Crystal record: PdAgSb2 (P-3m1)

PdAgSb2 was derived from PdAgIn2 (P-3m1; itself made from Ag by substitution) by replacing In by Sb.

We optimised the atoms and lattice with plane-wave PBEsol, keeping the symmetry. For comparison we relaxed it with r2SCAN.

Computing times, on virtual CPUs of a shared Intel Xeon (Granite Rapids) server
Method | k-points | One run
PBEsol | 14×14×5 | 44 s on 1 CPU
r2SCAN | 14×14×5 | 60 s on 1 CPU
One run is the wall time to compute the 4-atom cell from scratch, at fixed geometry with those k-points, plus any analysis of its bands, orbitals and charges, which differs between methods.

A machine-learned potential finds that this structure, once disturbed, distorts and gains at least 101 meV per atom. The plasma energy is the unscreened one, from the bands' slopes on the Fermi surface, which was sampled on a fine grid of its own, and not on the k-mesh. It is not the plasmon's energy, which is shifted by transitions between bands. Among metals that have been measured, Drude fits to optical data mostly come within 10% of such values for simple and noble metals. They are up to about 40% lower for transition metals and their compounds, and lower still for strongly correlated ones. The mean over directions is a root mean square. The product ρλ of resistivity and mean free path follows from the Fermi surface alone, which was sampled on a fine grid of its own, and not on the k-mesh. It assumes one mean free path λ for all electrons, and gives neither ρ nor λ by itself. The smaller it is, the less resistivity a thin film's or wire's surfaces add. As a guide to real films it is rough: among metals that have been measured, fits to resistivity against thickness match it for some, and are larger for most, at times tenfold. The mean over directions is a harmonic one, and can be far from the value in any one direction: here the values in the basal plane and along c differ by a factor of up to 1.6.

The crystal is trigonal (P-3m1). Its primitive cell in extended XYZ format, in Å:
4
Lattice="3.3686 0 0 -1.6843 2.9173 0 0 0 8.531" pbc="T T T"
Pd 0 0 4.266
Ag 0 0 0
Sb 0 1.945 2.295
Sb 1.684 0.972 6.236

At 0 K, PBEsol finds it unstable against strain.

Method | Formation energy (eV/atom) | Volume per atom (Å³) | Drude plasma energy (mean over directions), in eV | Resistivity times mean free path, ρλ (mean over directions), in 10⁻¹⁶ Ω m²
PBEsol | −0.017 | 20.96 | 7.09 | 9.5
r2SCAN | 0.029 | 22.07 | 6.66 | 10.6

It has no band gap in PBEsol. The machine-learned potential PET-MAD-S 1.6 has no result, as its cell changes shape by over a third as it relaxes.